Relaxed structures: Ga4NPAs2

In Ga4NPAs2, every Ga atom was replaced by Al or In. Each began in the structure of Ga4NPAs2, and the atoms and the lattice relaxed within its symmetry.

Ga4NPAs2 (P3m1), unstable to distortion according to a learned potential, relaxed in r2SCAN (VASP):
{"group": "P3m1", "cell": {"a": 3.778, "c": 12.415}, "sites": [["As", "1a", 0, 0, 0.6826], ["As", "1b", "1/3", "2/3", 0.9536], ["Ga", "1a", 0, 0, 0.032], ["Ga", "1a", 0, 0, 0.4851], ["Ga", "1b", "1/3", "2/3", 0.2294], ["Ga", "1b", "1/3", "2/3", 0.7577], ["N", "1a", 0, 0, 0.1892], ["P", "1b", "1/3", "2/3", 0.4203]]}

Ga4NPAs2 (P3m1), unstable to distortion according to a learned potential, relaxed in PBEsol (VASP):
{"group": "P3m1", "cell": {"a": 3.768, "c": 12.417}, "sites": [["As", "1a", 0, 0, 0.6819], ["As", "1b", "1/3", "2/3", 0.9536], ["Ga", "1a", 0, 0, 0.0334], ["Ga", "1a", 0, 0, 0.4845], ["Ga", "1b", "1/3", "2/3", 0.2288], ["Ga", "1b", "1/3", "2/3", 0.7582], ["N", "1a", 0, 0, 0.1899], ["P", "1b", "1/3", "2/3", 0.4198]]}

Al4NPAs2 (P3m1), unstable to distortion according to a learned potential, relaxed in PBEsol (VASP):
{"group": "P3m1", "cell": {"a": 3.761, "c": 12.332}, "sites": [["Al", "1a", 0, 0, 0.0381], ["Al", "1a", 0, 0, 0.4826], ["Al", "1b", "1/3", "2/3", 0.2238], ["Al", "1b", "1/3", "2/3", 0.7594], ["As", "1a", 0, 0, 0.6819], ["As", "1b", "1/3", "2/3", 0.9579], ["N", "1a", 0, 0, 0.1904], ["P", "1b", "1/3", "2/3", 0.4158]]}

Al4NPAs2 (P3m1), held on the lattice of Ga4NPAs2, relaxed in r2SCAN (VASP):
{"group": "P3m1", "cell": {"a": 3.778, "c": 12.415}, "sites": [["Al", "1a", 0, 0, 0.0371], ["Al", "1a", 0, 0, 0.4835], ["Al", "1b", "1/3", "2/3", 0.2249], ["Al", "1b", "1/3", "2/3", 0.7593], ["As", "1a", 0, 0, 0.6827], ["As", "1b", "1/3", "2/3", 0.9578], ["N", "1a", 0, 0, 0.1885], ["P", "1b", "1/3", "2/3", 0.4164]]}

Al4NPAs2 (P3m1), held on the lattice of Ga4NPAs2, relaxed in PBEsol (VASP):
{"group": "P3m1", "cell": {"a": 3.768, "c": 12.417}, "sites": [["Al", "1a", 0, 0, 0.0382], ["Al", "1a", 0, 0, 0.4829], ["Al", "1b", "1/3", "2/3", 0.2241], ["Al", "1b", "1/3", "2/3", 0.7596], ["As", "1a", 0, 0, 0.6819], ["As", "1b", "1/3", "2/3", 0.9578], ["N", "1a", 0, 0, 0.1899], ["P", "1b", "1/3", "2/3", 0.4157]]}
